Hexagonal Tb3FeGaS7 from first principles

The starting structure is Materials Project mp-1190757.

VASP relaxed the atoms and the lattice in PBE, with PBE PAW potentials (S, Fe_pv, Ga_d, Tb_3), a 520 eV cutoff, Gaussian smearing of 0.05 eV and 3×3×4 k-points along the computed cell's own vectors. The spins are collinear and spin–orbit coupling is left out, so no moment has an orbital part. An atom's moment is the part within a sphere round it, so the atoms' moments needn't add up to the cell's. In a test, such moments on V to Ni lay typically 0.2 to 0.4 μB from measured ordered moments. In a test, a search of spin orders like the one below ended with antiparallel spins for three in four known antiferromagnets, and with parallel ones for seven in eight ferromagnets.

Computing times, on virtual CPUs of a shared Intel Xeon server
Method | k-points | Work | Runs | Total CPU time
PBE (VASP) | 3×3×4 | 1 cell of 24 atoms, relaxed | 8 | 4.2 h
A total includes any relaxation, mostly from another method's geometry, and further runs for band edges, spin states, other properties or references, whose cells and meshes can differ.

The 4f electrons of Tb are frozen in the core, as in Tb³⁺, so no computed moment includes theirs. By Hund's rules the free ion has 9 μB, from spin and orbit together, and a crystal's field can lower that. The PBE formation energy is against the pure elements, each relaxed by the same method. It includes the fitted corrections of Wang et al. (2021) that the Materials Project uses: −0.503 eV for each S. In a test on known compounds, such values lay typically 0.05 eV per atom from measured enthalpies, and over 0.18 in one case of ten. It doesn't show whether the crystal is stable against other compounds.

The crystal is hexagonal (P63). Its 24-atom cell in fractional coordinates:
a, b, c = 9.646, 9.646, 6.149 Å; α, β, γ = 90°, 90°, 120°
S 0.1342 0.2348 0.7349
S 0.7652 0.8994 0.7349
S 0.1006 0.8658 0.7349
S 0.8658 0.7652 0.2349
S 0.2348 0.1006 0.2349
S 0.8994 0.1342 0.2349
S 0.5682 0.0873 0.5535
S 0.9127 0.4809 0.5535
S 0.5191 0.4318 0.5535
S 0.4318 0.9127 0.0535
S 0.0873 0.5191 0.0535
S 0.4809 0.5682 0.0535
S 0.3333 0.6667 0.5282
S 0.6667 0.3333 0.0282
Fe 0 0 0.9999
Fe 0 0 0.4999
Ga 0.3333 0.6667 0.8959
Ga 0.6667 0.3333 0.3959
Tb 0.8458 0.2214 0.8206
Tb 0.7786 0.6244 0.8206
Tb 0.3756 0.1542 0.8206
Tb 0.1542 0.7786 0.3206
Tb 0.2214 0.3756 0.3206
Tb 0.6244 0.8458 0.3206

Spin moments in μB, without the 4f electrons of Tb, in the same order of atoms:
PBE: −0.01 −0.01 −0.01 0.01 0.01 0.01 0.00 0.00 0.00 0.00 0.00 0.00 0.00 0.00 3.03 −3.03 0.00 0.00 −0.02 −0.02 −0.02 0.02 0.02 0.02

Net spin moment of the 24-atom cell, without the 4f electrons of Tb: PBE gives 0.00 μB
Formation energy: PBE gives −1.764 eV/atom
Volume: PBE gives 20.64 Å³ per atom

In PBE the state given has antiparallel spins that cancel, and no gap or one of under 0.1 eV. Its spins started with sizes of 5 μB on Fe. The crystal was first relaxed from a start with parallel spins, and one other pattern of signs was then tried at that geometry. That lay 53 meV per atom of Fe below the first state, so it was relaxed in its turn and is the one given. The first had parallel spins, with a net moment of 8.00 μB for this cell. An order that wasn't tried may lie lower. The relaxation kept the symmetry of the atoms and their starting spins. Any distortions of under 0.02 Å were then averaged out.

The measured lattice constant a is 9.6411 Å at 173 K (Rudyk et al., 2014; the middle of 3 reports), while PBE gives 9.646 Å. The measured lattice constant c is 6.1024 Å at 173 K (Rudyk et al., 2014; the middle of 3 reports), while PBE gives 6.149 Å.